Relaxed structures from a DFT study of Mo on Be's site in BeO (P63mc)

They can include metastable forms and reference structures, such as a clean host or a free molecule. Learned potentials proposed many of the starting structures, and made any amorphous part.

A periodic cell (Be111MoO112, charge -4, atomic moments summing to 1.7 μB), relaxed in r2SCAN:
224
Lattice="-1.3454 11.6517 -4.3705 -9.4179 6.991 4.3705 9.4179 -2.3303 8.741" pbc="T T T"
O -1.348 8.529 -2.716
O -4.087 13.197 -2.694
O -2.722 10.827 -2.631
O 0.046 10.775 -2.621
Be -1.332 10.095 -2.147
Be -2.74 12.398 -2.109
O -0.037 3.531 -0.775
O -1.398 5.521 -0.532
O -2.704 7.791 -0.534
O -0.006 7.802 -0.529
O -4.061 10.078 -0.523
O -1.353 10.095 -0.492
O 1.375 10.086 -0.507
O -5.4 12.415 -0.53
O -6.698 14.713 -0.538
O -2.773 12.377 -0.425
Be -1.346 3.894 -0.021
Be -2.705 6.244 0.004
Be 0.019 6.215 -0.019
Be -4.047 8.546 0.005
Be 1.358 8.548 -0.002
Be -1.345 8.553 0.006
Be -5.381 10.871 0
Be -2.71 10.853 0.032
Be 0.015 10.885 0.004
Be -6.727 13.194 0.007
Be -4.056 13.194 0.03
Be -8.049 15.542 -0.005
Mo -0.009 1.57 0.197
O -4.038 3.884 1.646
O -5.38 6.212 1.627
O -6.675 8.58 1.553
O -4.02 8.554 1.64
O 4.042 8.565 1.643
O -8.035 10.894 1.581
O -5.361 10.887 1.639
O -9.426 13.2 1.645
O -6.714 13.203 1.648
O -5.374 15.532 1.646
O -1.363 3.937 1.679
O 1.372 3.94 1.745
O -2.702 6.236 1.656
O 0.001 6.236 1.658
O 2.714 6.24 1.662
O -1.341 8.543 1.661
O 1.353 8.546 1.657
O -2.69 10.862 1.681
O 0 10.856 1.683
O 2.682 10.881 1.656
O -4.048 13.213 1.675
O -1.356 13.209 1.657
O -8.052 15.498 1.66
Be 1.309 0.796 1.913
O -0.079 1.603 2.229
Be -2.679 3.101 2.184
Be 2.698 3.095 2.221
Be -4.044 5.442 2.195
Be 4.044 5.436 2.184
Be -1.35 5.465 2.185
Be 1.363 5.465 2.179
Be -5.384 7.765 2.233
Be -2.697 7.778 2.195
Be 0.006 7.773 2.18
Be 2.709 7.781 2.189
Be -6.716 10.095 2.177
Be -4.039 10.091 2.197
Be -1.343 10.095 2.191
Be 1.343 10.101 2.187
Be 4.038 10.111 2.196
Be -8.068 12.424 2.234
Be -5.386 12.425 2.201
Be -2.684 12.434 2.173
Be -0.009 12.435 2.151
Be -6.719 14.748 2.191
Be -9.412 14.758 2.188
Be -4.044 14.76 2.191
Be -8.046 17.067 2.186
Be 0.003 3.17 2.263
O -7.699 7.557 3.519
O 6.349 9.916 3.598
O -2.675 3.093 3.847
O 5.384 3.102 3.831
O -6.581 5.321 3.799
O -3.974 5.402 3.831
O 4.019 5.401 3.836
O -1.332 5.462 3.844
O -5.207 7.694 3.798
O 5.258 7.668 3.803
O -2.637 7.776 3.839
O 0.009 7.779 3.836
O 2.663 7.774 3.836
O -6.666 10.137 3.786
O -4.02 10.101 3.84
O -1.344 10.103 3.844
O 1.324 10.105 3.84
O 3.947 10.11 3.836
O -5.369 12.439 3.842
O -2.689 12.427 3.833
O -0.002 12.429 3.827
O -8.047 12.577 3.818
O -6.698 14.787 3.841
O -4.036 14.76 3.829
O 4.068 0.763 3.856
O 2.694 3.107 3.875
O 0.005 3.203 3.946
O 1.355 5.47 3.852
O 1.389 0.749 3.978
Be 0.015 1.542 4.248
Be -5.39 6.216 4.336
Be 4.059 8.538 4.344
Be -2.685 15.52 4.346
Be 4.045 -0.779 4.373
Be 2.688 1.531 4.372
Be 5.381 1.552 4.363
Be -4.026 3.874 4.36
Be -1.347 3.906 4.394
Be 1.359 3.91 4.395
Be 4.032 3.873 4.371
Be -2.684 6.22 4.358
Be 0.01 6.224 4.366
Be 2.7 6.224 4.359
Be 5.371 6.221 4.353
Be -4.037 8.523 4.36
Be -1.332 8.55 4.365
Be 1.347 8.552 4.363
Be -5.391 10.865 4.367
Be -2.698 10.875 4.364
Be -0.007 10.885 4.363
Be 2.67 10.878 4.373
Be -6.735 13.214 4.368
Be -4.037 13.204 4.371
Be -1.345 13.202 4.355
Be -5.371 15.548 4.373
Be -8.378 6.525 4.501
Be -7.155 8.666 4.501
Be 7.055 8.803 4.483
Be -8.132 10.495 4.473
O -2.686 15.496 5.95
O 2.706 1.561 6.047
O 5.371 1.569 6.012
O -1.36 3.898 6.038
O 1.361 3.897 6.042
O 4.042 3.884 6.02
O 6.717 3.892 6.012
O -5.358 6.201 6.025
O -2.678 6.219 6.015
O 0.005 6.221 6.018
O 2.694 6.218 6.013
O 5.373 6.195 6.016
O -3.998 8.548 6.02
O -1.329 8.549 6.015
O 1.344 8.548 6.013
O 4.028 8.542 6.013
O -5.371 10.881 6.027
O -2.687 10.871 6.014
O -0.004 10.874 6.013
O 2.67 10.873 6.022
O -4.03 13.194 6.008
O -1.346 13.181 5.998
O 1.345 13.182 6.005
O -6.621 8.554 6.116
Be 6.722 0.787 6.527
Be -0.002 3.095 6.527
Be -4.037 5.437 6.537
Be 4.043 5.433 6.544
Be 5.37 7.747 6.547
Be -2.684 7.774 6.536
Be 0.006 7.772 6.549
Be 2.699 7.774 6.535
Be -4.039 10.093 6.544
Be -1.345 10.106 6.544
Be 1.338 10.104 6.55
Be -1.337 14.752 6.544
Be 4.035 0.782 6.558
Be 2.701 3.104 6.554
Be 5.383 3.113 6.556
Be 8.066 3.113 6.566
Be -1.344 5.443 6.554
Be 1.351 5.442 6.554
Be 6.726 5.445 6.551
Be -5.353 7.755 6.55
Be 4.016 10.091 6.554
Be -2.691 12.43 6.553
Be 0.003 12.434 6.556
Be 2.69 12.429 6.56
Be -4.027 14.759 6.6
O 4.023 0.783 8.208
O 6.687 0.805 8.169
O -0.002 3.098 8.168
O 2.698 3.105 8.188
O 5.37 3.118 8.203
O -4.024 5.438 8.187
O -1.342 5.444 8.193
O 1.346 5.444 8.19
O 4.038 5.43 8.18
O -2.688 7.778 8.171
O 0.001 7.774 8.188
O 2.693 7.777 8.167
O -1.346 10.107 8.182
O 1.339 10.101 8.188
O -2.694 12.41 8.198
O 0.008 12.407 8.201
O -1.345 14.688 8.154
Be 6.729 -0.777 8.72
Be 2.685 1.558 8.74
Be 5.375 1.56 8.735
Be 1.344 3.861 8.705
Be 4.029 3.887 8.746
Be -2.701 6.229 8.706
Be 0.001 6.22 8.741
Be 2.712 6.228 8.705
Be -1.358 8.56 8.706
Be 1.362 8.555 8.719
Be -2.694 10.88 8.734
Be 0.001 10.878 8.745
Be -1.338 13.218 8.733
O 1.344 3.825 10.296
O -2.73 6.25 10.314
O -1.391 8.573 10.311
O -0.006 6.222 10.373
Be 1.424 5.395 10.805
Be -0.001 7.844 10.848
Be -1.408 5.402 10.85
Be 2.692 3.108 10.973

A periodic cell (Be111MoO112, charge -3, atomic moments summing to 0.8 μB), relaxed in r2SCAN:
224
Lattice="-1.3454 11.6517 -4.3705 -9.4179 6.991 4.3705 9.4179 -2.3303 8.741" pbc="T T T"
O -1.352 8.531 -2.722
O 0.011 10.829 -2.701
O -2.706 10.851 -2.721
O -4.061 13.196 -2.722
Be -1.349 10.097 -2.195
Be -2.689 12.422 -2.197
O -0.101 3.681 -0.619
O -1.441 5.579 -0.533
O -2.718 7.81 -0.541
O -0.013 7.814 -0.535
O -4.045 10.099 -0.546
O -1.352 10.105 -0.536
O 1.352 10.097 -0.535
O -5.38 12.411 -0.545
O -2.715 12.409 -0.511
O -6.699 14.702 -0.541
Be -1.42 4.005 0.016
Be 0.018 6.214 -0.03
Be -2.735 6.274 0.007
Be 1.354 8.543 -0.013
Be -4.049 8.561 0.002
Be -1.351 8.556 -0.007
Be -5.382 10.868 0.004
Be -2.697 10.873 -0.003
Be 0.002 10.874 -0.01
Be -6.714 13.175 0.004
Be -4.035 13.193 -0.001
Be -8.037 15.457 0.008
Be -5.369 15.514 -0.007
Be -9.343 17.737 0.019
O -4.046 3.874 1.646
O -5.385 6.192 1.642
O -0.002 6.214 1.645
O -6.673 8.549 1.616
O -1.336 8.548 1.647
O 1.349 8.542 1.646
O -4.011 8.559 1.633
O -8.038 10.906 1.618
O -5.353 10.885 1.631
O -2.679 10.876 1.648
O -0.001 10.867 1.648
O 2.673 10.876 1.639
O -9.432 13.202 1.644
O -6.699 13.209 1.636
O -4.025 13.207 1.648
O -1.341 13.203 1.639
O -5.37 15.53 1.645
O -1.372 3.903 1.666
O 1.362 3.886 1.694
O -2.707 6.229 1.661
O 2.708 6.217 1.654
O 4.042 8.545 1.654
O -8.063 15.501 1.662
O -0.021 1.533 1.842
Be 1.351 5.421 2.144
Be 1.333 0.783 2.154
Be -2.688 3.096 2.176
Be 0.008 3.081 2.156
Be 2.692 3.099 2.188
Be -4.042 5.432 2.192
Be -1.346 5.442 2.181
Be 4.04 5.427 2.181
Be -5.357 7.763 2.229
Be -2.688 7.777 2.192
Be 0.005 7.757 2.169
Be 2.696 7.759 2.176
Be -6.742 10.081 2.228
Be -4.035 10.1 2.188
Be -1.345 10.096 2.179
Be 1.34 10.094 2.176
Be 4.02 10.102 2.191
Be -8.06 12.438 2.231
Be -5.374 12.42 2.189
Be -2.682 12.429 2.176
Be -0.002 12.426 2.171
Be -9.42 14.745 2.193
Be -6.712 14.746 2.193
Be -4.031 14.756 2.179
Be -8.061 17.073 2.181
O 6.273 9.85 3.708
O 4.047 0.768 3.832
O -2.681 3.089 3.834
O 5.382 3.095 3.835
O -6.644 5.269 3.835
O -3.995 5.39 3.832
O -1.333 5.435 3.836
O 1.346 5.437 3.832
O 4.02 5.403 3.837
O -7.576 7.383 3.761
O -5.166 7.687 3.788
O 5.326 7.657 3.834
O -2.622 7.766 3.834
O 0.016 7.763 3.827
O 2.678 7.754 3.829
O -3.973 10.107 3.834
O -1.329 10.097 3.832
O 1.312 10.092 3.829
O 3.907 10.096 3.832
O -6.542 10.197 3.809
O -2.673 12.432 3.831
O -0.002 12.424 3.827
O -5.338 12.468 3.834
O -8.033 12.629 3.794
O -6.691 14.805 3.837
O -4.026 14.768 3.825
O 1.362 0.758 3.863
O 0 3.119 3.863
O 2.693 3.097 3.853
Mo -9.32 8.57 3.974
Be 0.001 1.547 4.332
Be -5.366 6.219 4.339
Be 4.039 -0.777 4.357
Be 2.693 1.539 4.356
Be 5.382 1.543 4.363
Be -1.337 3.878 4.362
Be 1.343 3.882 4.358
Be 4.029 3.864 4.368
Be -2.682 6.21 4.356
Be 0.009 6.208 4.36
Be 2.684 6.202 4.36
Be 5.362 6.168 4.37
Be -4.008 8.53 4.353
Be -1.321 8.539 4.366
Be 1.347 8.536 4.362
Be 4.029 8.532 4.35
Be 6.69 8.508 4.358
Be -7.086 8.723 4.422
Be -8.105 10.45 4.414
Be -5.314 10.906 4.374
Be -2.669 10.873 4.364
Be -0.007 10.873 4.366
Be 2.641 10.873 4.369
Be 5.306 10.854 4.36
Be -6.722 13.221 4.355
Be -4.021 13.218 4.364
Be -1.34 13.208 4.366
Be 1.337 13.206 4.366
Be -5.367 15.55 4.369
O 6.677 -0.762 5.977
O 2.688 1.551 6.019
O 5.366 1.556 6.014
O -1.344 3.885 6.017
O 1.348 3.884 6.019
O 4.03 3.878 6.019
O 6.705 3.888 6.01
O -5.377 6.202 6.014
O -2.685 6.213 6.012
O 0.003 6.212 6.016
O 2.687 6.208 6.015
O 5.37 6.196 6.021
O -4.016 8.546 6.019
O -1.331 8.541 6.017
O 1.347 8.537 6.014
O 4.032 8.537 6.008
O -5.355 10.878 6.036
O -2.677 10.868 6.018
O 0 10.865 6.016
O 2.674 10.864 6.019
O -4.028 13.191 6.014
O -1.341 13.186 6.012
O 1.345 13.174 6.007
O -2.695 15.487 5.98
O -6.706 8.546 6.068
Be 4.031 0.776 6.548
Be 6.74 0.774 6.548
Be 0.003 3.102 6.541
Be -4.037 5.436 6.538
Be -5.383 7.768 6.516
Be -2.688 7.767 6.544
Be 5.376 7.758 6.546
Be 4.03 10.089 6.548
Be 2.687 3.103 6.552
Be 5.375 3.103 6.555
Be 8.059 3.108 6.571
Be -1.344 5.436 6.552
Be 1.344 5.433 6.562
Be 4.029 5.429 6.558
Be 6.719 5.435 6.553
Be 0.005 7.761 6.563
Be 2.694 7.761 6.551
Be -4.03 10.09 6.55
Be -1.341 10.091 6.555
Be 1.341 10.088 6.559
Be -2.685 12.421 6.551
Be 0.001 12.419 6.556
Be 2.691 12.413 6.555
Be -4.032 14.74 6.565
Be -1.333 14.771 6.554
O 4.012 0.777 8.2
O 6.682 0.789 8.197
O 0.003 3.102 8.185
O 2.686 3.102 8.195
O 5.357 3.116 8.206
O -4.031 5.443 8.19
O -1.349 5.435 8.191
O 1.345 5.436 8.202
O 4.033 5.433 8.197
O -2.69 7.766 8.185
O 0.004 7.765 8.2
O 2.694 7.763 8.189
O -1.347 10.088 8.195
O 1.345 10.088 8.197
O -2.697 12.397 8.201
O 0.002 12.39 8.206
O -1.347 14.7 8.197
Be 5.361 1.555 8.734
Be -1.337 3.879 8.73
Be 1.343 3.882 8.746
Be 4.021 3.884 8.749
Be -2.695 6.22 8.727
Be -1.347 8.536 8.746
Be -2.692 10.857 8.74
Be -1.349 13.176 8.736
Be -0.004 6.21 8.776
Be 2.695 6.214 8.751
Be 1.354 8.539 8.752
Be -0.003 10.851 8.75
O 1.353 3.837 10.355
O -0.058 6.192 10.368
O -1.384 8.567 10.354
Be 2.692 3.085 10.942
Be -1.416 5.394 10.918
Be 1.448 5.43 11.016
Be 0.048 7.835 11

A periodic cell (Be111MoO112, charge -1, atomic moments summing to 4.3 μB), relaxed in r2SCAN:
224
Lattice="-1.3454 11.6517 -4.3705 -9.4179 6.991 4.3705 9.4179 -2.3303 8.741" pbc="T T T"
O -1.345 8.548 -2.72
O -2.707 10.867 -2.701
O 0.018 10.865 -2.7
O -4.051 13.197 -2.699
Be -1.345 10.109 -2.184
Be -2.721 12.412 -2.086
O 0.001 3.531 -0.72
O -1.391 5.52 -0.529
O -2.699 7.794 -0.533
O 0.001 7.789 -0.531
O -4.045 10.093 -0.528
O -1.346 10.109 -0.522
O 1.355 10.093 -0.525
O -5.392 12.425 -0.528
O -6.71 14.74 -0.534
O -2.745 12.399 -0.441
Be -1.352 3.939 -0.013
Be -2.709 6.247 0.006
Be 0.001 6.233 -0.005
Be 1.353 8.549 0.003
Be -4.042 8.551 0.001
Be -1.346 8.556 0.001
Be -5.38 10.877 0
Be -2.702 10.862 0.033
Be 0.012 10.86 0.033
Be -6.726 13.2 0.001
Be -4.055 13.204 0.032
Be -8.054 15.505 0.005
Be -9.376 17.832 -0.014
Mo 0.001 1.557 0.085
O -6.688 8.566 1.598
O -8.036 10.9 1.598
O -5.367 10.885 1.649
O -5.38 15.54 1.65
O -4.033 3.884 1.651
O -1.344 3.907 1.672
O 1.346 3.905 1.672
O -5.382 6.215 1.657
O -2.698 6.227 1.66
O 0.003 6.225 1.656
O 2.702 6.225 1.661
O -1.341 8.547 1.655
O 1.35 8.546 1.657
O -4.025 8.55 1.65
O 4.041 8.551 1.656
O -2.688 10.865 1.676
O -0.001 10.864 1.677
O 2.678 10.88 1.65
O -9.419 13.206 1.655
O -6.717 13.214 1.65
O -4.043 13.214 1.674
O -1.345 13.205 1.659
O -8.066 15.524 1.66
O 0.001 1.555 2.142
Be -2.681 3.104 2.187
Be 2.681 3.1 2.188
Be -4.034 5.438 2.189
Be 4.035 5.43 2.187
Be -1.347 5.452 2.191
Be 1.351 5.45 2.19
Be -5.366 7.773 2.191
Be -2.686 7.774 2.19
Be 0.004 7.772 2.187
Be 2.697 7.773 2.192
Be -6.718 10.104 2.165
Be -4.034 10.099 2.195
Be -1.345 10.094 2.2
Be 1.344 10.098 2.196
Be 4.024 10.108 2.192
Be -8.061 12.442 2.192
Be -5.381 12.432 2.195
Be -2.689 12.431 2.186
Be -0.001 12.43 2.186
Be -9.418 14.762 2.189
Be -6.72 14.761 2.191
Be -4.043 14.764 2.195
Be -8.063 17.081 2.19
Be 1.377 0.758 2.284
Be 0.001 3.145 2.285
O -7.706 7.556 3.649
O 6.364 9.89 3.651
O 4.051 0.775 3.842
O -2.682 3.105 3.848
O 2.685 3.1 3.849
O 5.38 3.108 3.835
O -6.681 5.358 3.84
O -4.018 5.43 3.838
O 1.349 5.45 3.845
O 4.023 5.414 3.838
O -1.343 5.452 3.846
O 5.339 7.688 3.838
O -5.289 7.769 3.839
O -2.664 7.774 3.84
O 0.004 7.772 3.839
O 2.68 7.764 3.839
O -6.711 10.108 3.814
O -4.028 10.104 3.843
O -1.347 10.099 3.846
O 1.323 10.099 3.843
O 3.949 10.102 3.839
O -5.373 12.434 3.843
O -2.689 12.43 3.839
O -0.001 12.429 3.839
O -8.026 12.51 3.842
O -6.71 14.781 3.842
O -4.04 14.76 3.835
O 1.4 0.745 3.93
O 0.001 3.17 3.932
Be -2.687 15.524 4.349
Be 4.04 -0.776 4.373
Be 2.71 1.549 4.402
Be 0.001 1.553 4.352
Be 5.384 1.557 4.368
Be -4.029 3.879 4.369
Be -1.352 3.904 4.402
Be 1.354 3.902 4.401
Be 4.03 3.874 4.372
Be -5.367 6.207 4.363
Be -2.684 6.22 4.371
Be 0.004 6.22 4.374
Be 2.691 6.214 4.37
Be 5.367 6.183 4.373
Be -6.678 8.525 4.356
Be -4.003 8.549 4.375
Be -1.334 8.548 4.373
Be 1.344 8.547 4.372
Be 4.029 8.541 4.362
Be 6.688 8.512 4.356
Be -8.063 10.928 4.358
Be -5.38 10.877 4.368
Be -2.691 10.88 4.372
Be -0.008 10.878 4.373
Be 2.661 10.878 4.376
Be 5.336 10.86 4.358
Be -6.707 13.235 4.378
Be -4.033 13.206 4.371
Be -1.345 13.203 4.367
Be -5.373 15.548 4.375
O 6.691 -0.753 5.969
O 2.698 1.56 6.044
O 5.371 1.564 6.017
O -1.356 3.896 6.044
O 1.357 3.893 6.043
O 4.035 3.884 6.022
O 6.718 3.895 6.016
O -5.375 6.212 6.022
O -2.688 6.219 6.021
O 0.002 6.218 6.024
O 2.692 6.215 6.021
O 5.376 6.205 6.024
O -6.711 8.534 6.04
O -4.024 8.549 6.025
O -1.338 8.547 6.021
O 1.344 8.546 6.021
O 4.034 8.544 6.018
O -5.386 10.87 6.021
O -2.693 10.872 6.02
O -0.003 10.873 6.02
O 2.68 10.875 6.026
O -4.038 13.192 6.018
O -1.345 13.189 6.016
O 1.349 13.191 6.018
O -2.691 15.495 5.969
Be 6.722 0.786 6.536
Be 0.001 3.106 6.548
Be -2.687 7.773 6.549
Be 2.695 7.771 6.546
Be -1.343 14.75 6.534
Be 4.036 0.78 6.563
Be 2.698 3.109 6.566
Be 5.38 3.113 6.557
Be 8.061 3.121 6.562
Be -4.035 5.439 6.551
Be -1.344 5.445 6.564
Be 1.348 5.443 6.563
Be 4.037 5.434 6.555
Be 6.726 5.445 6.557
Be -5.37 7.766 6.558
Be 0.003 7.769 6.557
Be 5.375 7.761 6.559
Be -4.039 10.098 6.555
Be -1.346 10.102 6.552
Be 1.342 10.102 6.555
Be 4.026 10.096 6.559
Be -2.691 12.424 6.554
Be 0.002 12.423 6.557
Be 2.696 12.424 6.557
Be -4.037 14.745 6.56
O 4.029 0.782 8.211
O 6.713 0.79 8.185
O 0.001 3.099 8.188
O 2.698 3.106 8.205
O 5.373 3.117 8.21
O -4.035 5.441 8.197
O -1.344 5.443 8.208
O 1.346 5.442 8.207
O 4.039 5.434 8.199
O -2.693 7.777 8.185
O 0.001 7.771 8.202
O 2.698 7.774 8.184
O -1.347 10.105 8.195
O 1.343 10.103 8.198
O -2.691 12.418 8.204
O 0.002 12.416 8.209
O -1.345 14.739 8.184
Be 2.69 1.555 8.742
Be 5.38 1.558 8.737
Be 1.346 3.871 8.719
Be 4.033 3.886 8.746
Be -2.7 6.228 8.72
Be 2.703 6.224 8.719
Be -1.356 8.555 8.718
Be 1.358 8.553 8.719
Be -2.692 10.875 8.739
Be -0.002 10.871 8.743
Be -1.344 13.201 8.736
Be 0.002 6.218 8.75
O 1.349 3.842 10.339
O -1.379 8.572 10.338
O 0.002 6.217 10.409
Be 2.695 3.091 10.932
Be -1.416 5.398 10.863
Be 1.419 5.396 10.862
Be 0.001 7.855 10.863

A periodic cell (Be111MoO112, charge +1, atomic moments summing to 0.9 μB), relaxed in r2SCAN:
224
Lattice="-1.3454 11.6517 -4.3705 -9.4179 6.991 4.3705 9.4179 -2.3303 8.741" pbc="T T T"
O -1.348 8.549 -2.723
O -2.704 10.867 -2.721
O 0.006 10.87 -2.721
O -4.05 13.199 -2.72
Be -1.346 10.096 -2.177
Be -2.716 12.414 -2.135
O 0.024 3.431 -0.611
O -1.373 5.501 -0.535
O -2.698 7.787 -0.535
O -0.001 7.788 -0.534
O -4.042 10.099 -0.532
O -1.349 10.106 -0.534
O 1.345 10.102 -0.533
O -5.384 12.424 -0.532
O -2.705 12.42 -0.511
O -6.715 14.744 -0.536
Mo -0.064 1.517 -0.281
Be -1.385 3.997 0.025
Be -2.708 6.249 0.006
Be 0.002 6.251 0.002
Be -4.037 8.551 0.001
Be -1.348 8.556 0.003
Be 1.347 8.554 0.003
Be -5.38 10.876 0.004
Be -2.695 10.871 0.014
Be -0.001 10.873 0.012
Be -6.722 13.202 0
Be -4.042 13.204 0.013
Be -1.346 13.204 0.008
Be -8.052 15.504 0.004
Be -5.373 15.529 0.001
Be -9.341 17.775 0.023
O -4.033 3.88 1.649
O -4.024 8.548 1.649
O -6.696 8.553 1.625
O -8.05 10.898 1.626
O 2.673 10.877 1.648
O -6.718 13.215 1.649
O -5.379 15.538 1.649
O -1.346 3.893 1.653
O 1.347 3.891 1.655
O -5.378 6.212 1.653
O -2.692 6.221 1.656
O 0 6.218 1.653
O 2.692 6.218 1.658
O -1.343 8.547 1.653
O 1.343 8.546 1.654
O 4.031 8.544 1.654
O -5.378 10.878 1.655
O -2.692 10.874 1.658
O -0.008 10.873 1.657
O -9.419 13.211 1.654
O -4.037 13.207 1.657
O -1.347 13.204 1.654
O -8.068 15.532 1.654
O -0.004 1.551 1.792
Be 1.36 0.764 2.223
Be -2.692 3.109 2.194
Be -0.003 3.125 2.225
Be 2.692 3.105 2.196
Be -4.029 5.436 2.189
Be 1.345 5.45 2.198
Be 4.029 5.427 2.188
Be -1.345 5.453 2.198
Be -5.346 7.766 2.181
Be -2.681 7.773 2.19
Be -0.001 7.772 2.189
Be 2.681 7.766 2.19
Be -6.715 10.105 2.175
Be -4.031 10.1 2.189
Be -1.349 10.098 2.192
Be 1.33 10.098 2.188
Be 3.993 10.095 2.178
Be -5.378 12.433 2.188
Be -2.691 12.428 2.188
Be -0.004 12.427 2.188
Be -8.057 12.461 2.181
Be -9.416 14.767 2.188
Be -6.719 14.765 2.188
Be -4.039 14.758 2.185
Be -8.061 17.082 2.194
O 6.403 9.912 3.748
O 4.038 0.777 3.84
O -2.684 3.102 3.838
O 2.683 3.099 3.841
O 5.379 3.106 3.839
O -6.687 5.383 3.834
O -4.019 5.428 3.837
O -1.342 5.438 3.843
O 1.339 5.435 3.844
O 4.019 5.413 3.839
O -7.781 7.627 3.758
O 5.329 7.697 3.834
O -5.306 7.762 3.835
O -2.668 7.767 3.841
O -0.002 7.764 3.841
O 2.669 7.756 3.841
O -6.735 10.094 3.839
O -4.033 10.1 3.84
O -1.352 10.097 3.842
O 1.318 10.095 3.84
O 3.949 10.089 3.834
O -5.381 12.43 3.839
O -2.69 12.429 3.839
O -0.003 12.428 3.839
O -8.04 12.498 3.836
O -6.718 14.779 3.838
O -4.041 14.757 3.833
O 1.354 0.769 3.858
O -0.001 3.118 3.861
Be -2.694 15.513 4.347
Be 4.03 -0.774 4.37
Be 2.692 1.55 4.383
Be 5.378 1.557 4.371
Be -1.346 3.888 4.385
Be 1.345 3.885 4.385
Be 4.027 3.87 4.374
Be -5.35 6.2 4.37
Be -2.681 6.214 4.375
Be -0.001 6.214 4.378
Be 2.68 6.203 4.376
Be 5.354 6.169 4.375
Be 6.641 8.409 4.397
Be -6.594 8.541 4.395
Be -3.994 8.546 4.376
Be -1.336 8.545 4.377
Be 1.331 8.541 4.375
Be 3.997 8.522 4.371
Be -5.367 10.882 4.374
Be -2.69 10.877 4.373
Be -0.015 10.875 4.373
Be 2.639 10.873 4.375
Be 5.222 10.869 4.397
Be -8.009 10.992 4.396
Be -6.706 13.241 4.377
Be -4.035 13.2 4.368
Be -1.346 13.2 4.37
Be 1.342 13.202 4.368
Be -5.381 15.544 4.368
O 6.69 -0.769 5.993
O 2.689 1.553 6.029
O 5.379 1.554 6.028
O -1.348 3.888 6.034
O 1.346 3.886 6.034
O 4.033 3.878 6.024
O 6.719 3.894 6.019
O -5.378 6.214 6.02
O -2.686 6.215 6.029
O -0.001 6.214 6.035
O 2.686 6.209 6.029
O 5.373 6.208 6.024
O -6.72 8.541 6.023
O -4.029 8.546 6.026
O -1.34 8.545 6.031
O 1.339 8.543 6.029
O 4.029 8.54 6.019
O -5.386 10.868 6.021
O -2.693 10.874 6.024
O -0.006 10.876 6.024
O 2.682 10.87 6.024
O -4.044 13.189 6.018
O -1.347 13.203 6.027
O 1.35 13.193 6.018
O -2.705 15.5 5.993
Be 6.719 0.782 6.544
Be -4.063 14.724 6.548
Be -1.347 14.75 6.543
Be 4.029 0.777 6.557
Be -0.001 3.103 6.553
Be 2.691 3.103 6.558
Be 5.378 3.11 6.556
Be 8.058 3.14 6.552
Be -4.034 5.436 6.552
Be -1.345 5.439 6.56
Be 1.343 5.436 6.561
Be 4.032 5.429 6.557
Be 6.72 5.444 6.557
Be -5.368 7.763 6.565
Be -2.688 7.77 6.554
Be -0.001 7.767 6.56
Be 2.685 7.764 6.553
Be 5.362 7.756 6.567
Be -4.035 10.097 6.559
Be -1.348 10.101 6.555
Be 1.336 10.099 6.557
Be 4.017 10.088 6.567
Be -2.694 12.422 6.555
Be 0 12.424 6.555
Be 2.692 12.42 6.557
O 4.035 0.776 8.209
O 6.751 0.759 8.211
O 0 3.101 8.201
O 2.693 3.104 8.207
O 5.382 3.107 8.21
O -4.04 5.441 8.201
O -1.341 5.441 8.233
O 1.339 5.44 8.232
O 4.038 5.433 8.204
O -2.694 7.773 8.202
O 0 7.761 8.232
O 2.694 7.77 8.199
O -1.347 10.103 8.206
O 1.343 10.102 8.205
O -2.693 12.428 8.208
O 0 12.429 8.209
O -1.35 14.788 8.209
Be 5.37 1.562 8.745
Be 1.346 3.866 8.724
Be 4.035 3.882 8.741
Be -2.711 6.226 8.718
Be 0 6.215 8.733
Be 2.707 6.221 8.724
Be -1.359 8.556 8.725
Be 1.36 8.556 8.724
Be -2.695 10.874 8.739
Be -0.002 10.875 8.74
Be -1.345 13.191 8.744
O 1.353 3.855 10.371
O -1.366 8.567 10.372
O -0.005 6.212 10.518
Be -1.464 5.369 10.818
Be 2.711 3.079 10.921
Be 1.456 5.374 10.858
Be 0 7.896 10.86
